Relaxed structures: Ga2AlN3

In strained Ga2AlN3, one N atom in 12 (next to 4 Ga) was replaced by C, O or S. All runs used one cell of 24 atoms, in which the atoms and the lattice normal to the strained plane relaxed.

Ga2AlN3 (P3m1), under +4.5% of biaxial strain in the (0001) plane ({111} on the underlying cubic axes), relaxed in PBEsol (VASP):
{"group": "P3m1", "cell": {"a": 3.294, "c": 7.583}, "sites": [["Al", "1b", "1/3", "2/3", 0.6642], ["Ga", "1a", 0, 0, 0.995], ["Ga", "1c", "2/3", "1/3", 0.3328], ["N", "1a", 0, 0, 0.2523], ["N", "1b", "1/3", "2/3", 0.9139], ["N", "1c", "2/3", "1/3", 0.5918]]}

C substituting for N (next to 4 Ga) in Ga2AlN3 (P3m1), under +4.5% of biaxial strain in the (0001) plane ({111} on the underlying cubic axes), 1 in 12, spin-polarized, relaxed in PBEsol (VASP):
{"group": "P3m1", "cell": {"a": 6.588, "c": 7.619}, "sites": [["Al", "1c", "2/3", "1/3", 0.6665], ["Al", "3d", 0.1669, 0.3337, 0.6629], ["C", "1a", 0, 0, 0.2519], ["Ga", "1a", 0, 0, 0.9934], ["Ga", "1b", "1/3", "2/3", 0.3321], ["Ga", "3d", 0.0003, 0.5001, 0.9952], ["Ga", "3d", 0.3334, 0.1667, 0.334], ["N", "1b", "1/3", "2/3", 0.5898], ["N", "1c", "2/3", "1/3", 0.9157], ["N", "3d", 0.1677, 0.3355, 0.9117], ["N", "3d", 0.3355, 0.1678, 0.5941], ["N", "3d", 0.5, 0, 0.2523]]}

O substituting for N (next to 4 Ga) in Ga2AlN3 (P3m1), under +4.5% of biaxial strain in the (0001) plane ({111} on the underlying cubic axes), 1 in 12, relaxed in PBEsol (VASP):
{"group": "P3m1", "cell": {"a": 6.588, "c": 7.613}, "sites": [["Al", "1c", "2/3", "1/3", 0.6667], ["Al", "3d", 0.1671, 0.3342, 0.6641], ["Ga", "1a", 0, 0, 0.9868], ["Ga", "1b", "1/3", "2/3", 0.3341], ["Ga", "3d", 0.3441, 0.1721, 0.3352], ["Ga", "3d", 0.5002, 0.0004, 0.995], ["N", "1b", "1/3", "2/3", 0.5921], ["N", "1c", "2/3", "1/3", 0.9146], ["N", "3d", 0.0009, 0.5005, 0.2519], ["N", "3d", 0.1668, 0.3335, 0.9138], ["N", "3d", 0.3332, 0.1666, 0.5919], ["O", "1a", 0, 0, 0.25]]}

S substituting for N (next to 4 Ga) in Ga2AlN3 (P3m1), under +4.5% of biaxial strain in the (0001) plane ({111} on the underlying cubic axes), 1 in 12, relaxed in PBEsol (VASP):
{"group": "P3m1", "cell": {"a": 6.588, "c": 7.766}, "sites": [["Al", "1c", "2/3", "1/3", 0.6724], ["Al", "3d", 0.1681, 0.3362, 0.6628], ["Ga", "1a", 0, 0, 0.9551], ["Ga", "1b", "1/3", "2/3", 0.33], ["Ga", "3d", 0.0012, 0.5006, 0.9955], ["Ga", "3d", 0.3819, 0.191, 0.3495], ["N", "1b", "1/3", "2/3", 0.5853], ["N", "1c", "2/3", "1/3", 0.9176], ["N", "3d", 0.0054, 0.5027, 0.2489], ["N", "3d", 0.1695, 0.3391, 0.9074], ["N", "3d", 0.3341, 0.167, 0.5988], ["S", "1a", 0, 0, 0.2512]]}
